Relaxed structures: HfFe6Zn6

One point defect at a time was put into HfFe6Zn6: Fe vacancy (site 2 of 2); Zn vacancy (site 3 of 3). The perfect cell has 26 atoms. Its lattice was held, and the atoms relaxed.

HfFe6Zn6 (C2/m), spin-polarized, relaxed in r2SCAN:
{"group": "C2/m", "cell": {"a": 9.783, "b": 8.563, "c": 4.84, "beta": 119.65}, "sites": [["Fe", "4e", 0.25, 0.25, 0], ["Fe", "4f", 0.25, 0.25, 0.5], ["Fe", "4h", 0, 0.215, 0.5], ["Hf", "2a", 0, 0, 0], ["Zn", "4g", 0, 0.3389, 0], ["Zn", "4i", 0.1508, 0.5, 0.6504], ["Zn", "4i", 0.2077, 0, 0.7076]]}

HfFe6Zn6 (started in C2/m), spin-polarized, relaxed in PBEsol (doubtful: it relaxed to a cell whose proportions differ from the given one's by over 8%):
{"group": "Immm", "cell": {"a": 4.774, "b": 8.378, "c": 8.392}, "sites": [["Fe", "4j", 0, 0.5, 0.2779], ["Fe", "8k", 0.25, 0.25, 0.25], ["Hf", "2a", 0, 0, 0], ["Zn", "4g", 0, 0.3484, 0], ["Zn", "4h", 0, 0.2987, 0.5], ["Zn", "4i", 0, 0, 0.3363]]}

A neutral Fe vacancy (site 2 of 2) in HfFe6Zn6 (C2/m), 26-atom cell, spin-polarized, relaxed in r2SCAN:
25
Lattice="-2.42 4.251 4.2817 2.42 -4.251 4.2817 7.26 4.251 -4.2817" pbc="T T T"
Fe 3.631 2.128 -2.098
Fe 6.05 2.126 -2.141
Zn 7.283 1.716 -0.013
Zn 4.843 2.985 0.011
Zn 4.837 5.517 -0.011
Zn 2.312 1.843 0.081
Hf 4.826 0.081 0.163
Zn 2.365 4.209 1.452
Fe 2.428 -0.027 1.774
Fe 7.267 0.013 1.882
Fe 3.63 -2.126 2.141
Fe 6.05 2.126 2.141
Fe 6.049 6.374 2.098
Fe 3.61 2.11 2.154
Fe 4.833 4.238 2.399
Fe -0.008 4.278 2.508
Zn 0.055 0.043 2.83
Zn 4.811 0.003 3.023
Hf 7.274 4.17 4.118
Zn 0.108 2.408 4.201
Zn 2.383 -1.276 4.268
Zn 2.457 1.276 4.295
Zn 4.817 2.535 4.294
Zn 0.029 -0.003 5.54
Fe 1.23 -2.11 6.409

A neutral Fe vacancy (site 2 of 2) in HfFe6Zn6 (C2/m), 26-atom cell, spin-polarized, relaxed in PBEsol (doubtful: it relaxed to a cell whose proportions differ from the given one's by over 8%):
25
Lattice="-2.387 4.1889 4.1958 2.387 -4.1889 4.1958 7.161 4.1889 -4.1958" pbc="T T T"
Fe 3.576 2.088 -2.063
Fe 5.967 2.094 -2.098
Zn 7.194 1.629 -0.011
Zn 4.768 2.935 0
Zn 4.78 5.443 0
Zn 2.282 1.772 0.092
Hf 4.747 0.083 0.185
Zn 2.323 4.109 1.503
Fe 2.442 -0.028 1.794
Fe 7.166 0.009 1.911
Fe 3.58 -2.094 2.098
Fe 3.601 2.041 2.094
Fe 5.967 2.094 2.098
Fe 4.769 4.18 2.284
Fe -0.055 4.217 2.401
Zn 0.064 0.08 2.693
Zn 4.777 -0.011 2.979
Hf 7.188 4.106 4.011
Zn 0.105 2.417 4.104
Zn 2.342 -1.268 4.216
Zn 2.432 1.268 4.175
Zn 4.741 2.56 4.207
Zn -0.003 0.011 5.413
Fe 1.173 -2.041 6.298
Fe -1.189 2.101 6.259

A neutral Zn vacancy (site 3 of 3) in HfFe6Zn6 (C2/m), 26-atom cell, spin-polarized, relaxed in r2SCAN:
25
Lattice="-2.42 4.251 4.2817 2.42 -4.251 4.2817 7.26 4.251 -4.2817" pbc="T T T"
Fe 6.058 2.195 -2.139
Fe 6.051 6.337 -2.149
Zn 2.419 1.739 -0.005
Zn 7.26 1.761 -0.009
Zn 4.832 2.987 -0.006
Zn 4.835 5.544 -0.004
Hf 0 0 0.077
Hf 4.84 0 0.056
Zn 2.42 4.251 1.414
Fe 2.469 -0.012 1.848
Fe 7.211 0.012 1.848
Fe 1.209 -2.086 2.132
Fe 6.051 -2.121 2.141
Fe 1.202 2.056 2.142
Fe 3.629 2.121 2.141
Fe 6.046 2.145 2.128
Fe -0.005 4.216 2.416
Fe 4.845 4.286 2.416
Zn 4.84 0 2.962
Zn 2.425 -1.293 4.278
Zn 2.428 1.264 4.276
Zn 0 2.49 4.273
Zn 4.841 2.512 4.276
Zn 0 0 5.578
Fe 1.214 2.106 6.41

A neutral Zn vacancy (site 3 of 3) in HfFe6Zn6 (C2/m), 26-atom cell, spin-polarized, relaxed in PBEsol (doubtful: it relaxed to a cell whose proportions differ from the given one's by over 8%):
25
Lattice="-2.387 4.1889 4.1958 2.387 -4.1889 4.1958 7.161 4.1889 -4.1958" pbc="T T T"
Fe 5.976 2.136 -2.114
Fe 5.979 6.236 -2.126
Hf 4.774 0 0.032
Zn 2.381 1.65 -0.025
Zn 7.167 1.663 -0.026
Zn 4.787 2.932 -0.016
Zn 4.787 5.465 -0.022
Hf 0 0 0.291
Zn 2.387 4.189 1.379
Fe 2.398 -0.002 1.873
Fe 7.149 0.002 1.873
Fe 1.182 -2.047 2.07
Fe 1.185 2.053 2.082
Fe 3.579 2.089 2.082
Fe 5.963 2.083 2.069
Fe 0.008 4.17 2.278
Fe 4.766 4.208 2.278
Zn 4.774 0 2.861
Zn 2.374 -1.276 4.174
Zn 2.374 1.257 4.18
Zn -0.006 2.526 4.17
Zn 4.78 2.539 4.171
Zn 0 0 5.643
Fe 1.198 2.106 6.265
Fe 3.581 2.1 6.278
